Relaxed structures: ScOBr

One point defect at a time was put into a sheet of ScOBr: O vacancy; Br vacancy; Sc-on-Br antisite. The perfect cell has 24 atoms. Its lattice was held, and the atoms relaxed.

A sheet of ScOBr, relaxed in PBEsol (our DFT code):
24
Lattice="0 -7.8704 0 7.0472 3.9352 0 0 0 18.856" pbc="T T F"
Br 0 -5.903 6.541
Br 0 -1.968 6.541
Br 3.524 -1.968 6.541
Br 3.524 1.968 6.541
Sc 1.762 -5.903 8.513
Sc 1.762 -1.968 8.513
Sc 5.285 -1.968 8.513
Sc 5.285 1.968 8.513
O 1.762 -3.935 9.155
O 5.285 -3.935 9.155
O 1.762 0 9.155
O 5.285 0 9.155
O 0 -5.903 9.701
O 0 -1.968 9.701
O 3.524 -1.968 9.701
O 3.524 1.968 9.701
Sc 0 -3.935 10.343
Sc 3.524 -3.935 10.343
Sc 0 0 10.343
Sc 3.524 0 10.343
Br 1.762 -3.935 12.315
Br 5.285 -3.935 12.315
Br 1.762 0 12.315
Br 5.285 0 12.315

A sheet of ScOBr, relaxed in r2SCAN (VASP):
24
Lattice="0 -7.928 0 7.127 3.964 0 0 0 18.856" pbc="T T F"
Br 0 -5.946 6.522
Br 0 -1.982 6.522
Br 3.564 -1.982 6.522
Br 3.564 1.982 6.522
Sc 1.782 -5.946 8.501
Sc 1.782 -1.982 8.501
Sc 5.345 -1.982 8.501
Sc 5.345 1.982 8.501
O 1.782 -3.964 9.152
O 5.345 -3.964 9.152
O 1.782 0 9.152
O 5.345 0 9.152
O 0 -5.946 9.704
O 0 -1.982 9.704
O 3.564 -1.982 9.704
O 3.564 1.982 9.704
Sc 0 -3.964 10.355
Sc 3.564 -3.964 10.355
Sc 0 0 10.355
Sc 3.564 0 10.355
Br 1.782 -3.964 12.334
Br 5.345 -3.964 12.334
Br 1.782 0 12.334
Br 5.345 0 12.334

A neutral O vacancy in a sheet of ScOBr, 24-atom cell, relaxed in PBEsol (our DFT code):
23
Lattice="0 -7.8704 0 7.0472 3.9352 0 0 0 18.856" pbc="T T F"
Br 0 -1.968 6.54
Br 3.485 -1.968 6.513
Br 3.563 1.968 6.513
Br 0 -5.903 6.565
Sc 1.808 -5.903 8.474
Sc 1.743 -1.968 8.52
Sc 5.239 -1.968 8.474
Sc 5.304 1.968 8.52
O 1.738 -3.964 9.166
O 5.309 -3.907 9.166
O 1.738 0.028 9.166
O 5.309 -0.028 9.166
O 0 -1.968 9.706
O 3.494 -1.968 9.695
O 3.554 1.968 9.695
Sc 3.524 -3.935 10.343
Sc 3.524 0 10.343
Sc 0 -3.923 10.359
Sc 0 -0.012 10.359
Br 1.766 -3.957 12.319
Br 5.281 -3.914 12.319
Br 1.766 0.021 12.319
Br 5.281 -0.021 12.319

A neutral O vacancy in a sheet of ScOBr, 24-atom cell, relaxed in r2SCAN (VASP):
23
Lattice="0 -7.928 0 7.127 3.964 0 0 0 18.856" pbc="T T F"
Br 0 -5.946 6.547
Br 0 -1.982 6.521
Br 3.525 -1.982 6.497
Br 3.602 1.982 6.497
Sc 1.824 -5.946 8.464
Sc 1.763 -1.982 8.51
Sc 5.303 -1.982 8.464
Sc 5.364 1.982 8.51
O 1.759 -3.991 9.163
O 5.368 -3.937 9.163
O 1.759 0.027 9.163
O 5.368 -0.027 9.163
O 0 -1.982 9.705
O 3.533 -1.982 9.698
O 3.594 1.982 9.698
Sc 0 -3.957 10.369
Sc 3.564 -3.964 10.355
Sc 0 -0.007 10.369
Sc 3.564 0 10.355
Br 1.787 -3.98 12.338
Br 5.34 -3.948 12.338
Br 1.787 0.016 12.338
Br 5.34 -0.016 12.338

A neutral Br vacancy in a sheet of ScOBr, 24-atom cell, spin-polarized, relaxed in PBEsol (our DFT code):
23
Lattice="0 -7.8704 0 7.0472 3.9352 0 0 0 18.856" pbc="T T F"
Br 0.01 -5.908 6.537
Br 0.01 -1.962 6.537
Br 3.513 -1.962 6.537
Br 3.513 1.962 6.537
Sc 1.762 -5.887 8.526
Sc 1.762 -1.983 8.526
Sc 5.285 -1.968 8.494
Sc 5.285 1.968 8.494
O 5.282 -3.935 9.136
O 5.289 0 9.136
O 1.762 -3.935 9.179
O 1.762 0 9.177
O 3.53 -5.895 9.698
O 3.53 -1.975 9.698
O 7.041 -1.96 9.698
O 7.041 1.96 9.698
Sc 7.044 -3.935 10.299
Sc 3.527 0 10.299
Sc 3.548 -3.935 10.355
Sc 7.023 0 10.355
Br 1.762 -3.935 12.333
Br 5.405 -3.935 12.33
Br 5.166 0 12.33

A neutral Br vacancy in a sheet of ScOBr, 24-atom cell, spin-polarized, relaxed in r2SCAN (VASP):
23
Lattice="0 -7.928 0 7.127 3.964 0 0 0 18.856" pbc="T T F"
Br 0.002 -5.946 6.52
Br 3.562 -5.946 6.52
Br 0.002 -1.982 6.52
Br 3.562 -1.982 6.52
Sc 1.782 -5.929 8.499
Sc 1.782 -1.999 8.499
Sc 5.345 -1.982 8.497
Sc 5.345 1.982 8.497
O 5.335 -3.964 9.143
O 1.782 0 9.131
O 5.356 0 9.143
O 1.782 -3.964 9.172
O 0.002 -5.939 9.705
O 3.562 -5.939 9.705
O 0.002 -1.989 9.705
O 3.562 -1.989 9.705
Sc 0.034 0 10.325
Sc 3.529 0 10.325
Sc 3.587 -3.964 10.364
Sc 7.104 0 10.364
Br 1.782 -3.964 12.354
Br 5.469 -3.964 12.351
Br 5.221 0 12.351

A neutral Sc-on-Br antisite in a sheet of ScOBr, 24-atom cell, spin-polarized, relaxed in PBEsol (our DFT code):
24
Lattice="0 -7.8704 0 7.0472 3.9352 0 0 0 18.856" pbc="T T F"
Br 3.564 -1.981 6.469
Br 7.007 -1.954 6.469
Br 3.564 1.981 6.469
Br 7.007 1.954 6.469
Sc 1.762 -5.903 8.375
Sc 1.762 -1.967 8.375
Sc 5.285 -1.968 8.517
Sc 5.285 1.968 8.517
O 1.762 0 8.941
O 1.762 -3.935 9.053
O 5.26 -3.935 9.237
O 5.311 0 9.237
O 0.026 -5.886 9.615
O 3.497 -5.886 9.615
O 0.026 -1.985 9.615
O 3.497 -1.985 9.615
Sc 0.061 -3.935 10.218
Sc 3.462 -3.935 10.218
Sc 0.156 0 10.256
Sc 3.368 0 10.256
Br 1.762 -3.935 12.356
Br 6.172 -3.935 12.777
Sc 1.762 0 12.824
Br 4.398 0 12.777
